Relaxed structures: Pt6PdAl

In Pt6PdAl, one Pd atom in 4 was replaced by Co or Ni. All runs used one cell of 32 atoms, in which the atoms and the lattice relaxed.

Pt6PdAl (P4/mmm), relaxed in r2SCAN (our DFT code):
{"group": "P4/mmm", "cell": {"a": 3.909, "c": 7.82}, "sites": [["Al", "1b", 0, 0, 0.5], ["Pd", "1a", 0, 0, 0], ["Pt", "1c", 0.5, 0.5, 0], ["Pt", "1d", 0.5, 0.5, 0.5], ["Pt", "4i", 0, 0.5, 0.2576]]}

Pt6PdAl (P4/mmm), relaxed in PBEsol (our DFT code):
{"group": "P4/mmm", "cell": {"a": 3.888, "c": 7.786}, "sites": [["Al", "1b", 0, 0, 0.5], ["Pd", "1a", 0, 0, 0], ["Pt", "1c", 0.5, 0.5, 0], ["Pt", "1d", 0.5, 0.5, 0.5], ["Pt", "4i", 0, 0.5, 0.2564]]}

Pt6PdAl (P4/mmm), relaxed in SG4 (VASP):
{"group": "P4/mmm", "cell": {"a": 3.883, "c": 7.777}, "sites": [["Al", "1b", 0, 0, 0.5], ["Pd", "1a", 0, 0, 0], ["Pt", "1c", 0.5, 0.5, 0], ["Pt", "1d", 0.5, 0.5, 0.5], ["Pt", "4i", 0, 0.5, 0.2562]]}

Co substituting for Pd in Pt6PdAl (P4/mmm), 1 in 4, spin-polarized, relaxed in r2SCAN (our DFT code):
{"group": "I4/mmm", "cell": {"a": 7.812, "c": 15.59}, "sites": [["Al", "4d", 0, 0.5, 0.25], ["Al", "4e", 0, 0, 0.2513], ["Co", "2a", 0, 0, 0], ["Pd", "2b", 0, 0, 0.5], ["Pd", "4c", 0, 0.5, 0], ["Pt", "8f", 0.25, 0.25, 0.25], ["Pt", "8h", 0.2467, 0.2467, 0], ["Pt", "16n", 0, 0.2469, 0.1272], ["Pt", "16n", 0, 0.2511, 0.3717]]}

Co substituting for Pd in Pt6PdAl (P4/mmm), 1 in 4, spin-polarized, relaxed in PBEsol (our DFT code):
{"group": "I4/mmm", "cell": {"a": 7.764, "c": 15.525}, "sites": [["Al", "4d", 0, 0.5, 0.25], ["Al", "4e", 0, 0, 0.2514], ["Co", "2a", 0, 0, 0], ["Pd", "2b", 0, 0, 0.5], ["Pd", "4c", 0, 0.5, 0], ["Pt", "8f", 0.25, 0.25, 0.25], ["Pt", "8h", 0.2468, 0.2468, 0], ["Pt", "16n", 0, 0.2464, 0.1264], ["Pt", "16n", 0, 0.2513, 0.3722]]}

Ni substituting for Pd in Pt6PdAl (P4/mmm), 1 in 4, relaxed in r2SCAN (our DFT code):
{"group": "I4/mmm", "cell": {"a": 7.795, "c": 15.61}, "sites": [["Al", "4d", 0, 0.5, 0.25], ["Al", "4e", 0, 0, 0.2513], ["Ni", "2a", 0, 0, 0], ["Pd", "2b", 0, 0, 0.5], ["Pd", "4c", 0, 0.5, 0], ["Pt", "8f", 0.25, 0.25, 0.25], ["Pt", "8h", 0.2461, 0.2461, 0], ["Pt", "16n", 0, 0.2467, 0.1273], ["Pt", "16n", 0, 0.2512, 0.3716]]}

Ni substituting for Pd in Pt6PdAl (P4/mmm), 1 in 4, relaxed in PBEsol (our DFT code):
{"group": "I4/mmm", "cell": {"a": 7.756, "c": 15.533}, "sites": [["Al", "4d", 0, 0.5, 0.25], ["Al", "4e", 0, 0, 0.2511], ["Ni", "2a", 0, 0, 0], ["Pd", "2b", 0, 0, 0.5], ["Pd", "4c", 0, 0.5, 0], ["Pt", "8f", 0.25, 0.25, 0.25], ["Pt", "8h", 0.2467, 0.2467, 0], ["Pt", "16n", 0, 0.2468, 0.1267], ["Pt", "16n", 0, 0.2511, 0.3721]]}

Ni substituting for Pd in Pt6PdAl (P4/mmm), 1 in 4, relaxed in SG4 (VASP):
{"group": "I4/mmm", "cell": {"a": 7.745, "c": 15.52}, "sites": [["Al", "4d", 0, 0.5, 0.25], ["Al", "4e", 0, 0, 0.251], ["Ni", "2a", 0, 0, 0], ["Pd", "2b", 0, 0, 0.5], ["Pd", "4c", 0, 0.5, 0], ["Pt", "8f", 0.25, 0.25, 0.25], ["Pt", "8h", 0.2468, 0.2468, 0], ["Pt", "16n", 0, 0.2469, 0.1267], ["Pt", "16n", 0, 0.2511, 0.3722]]}
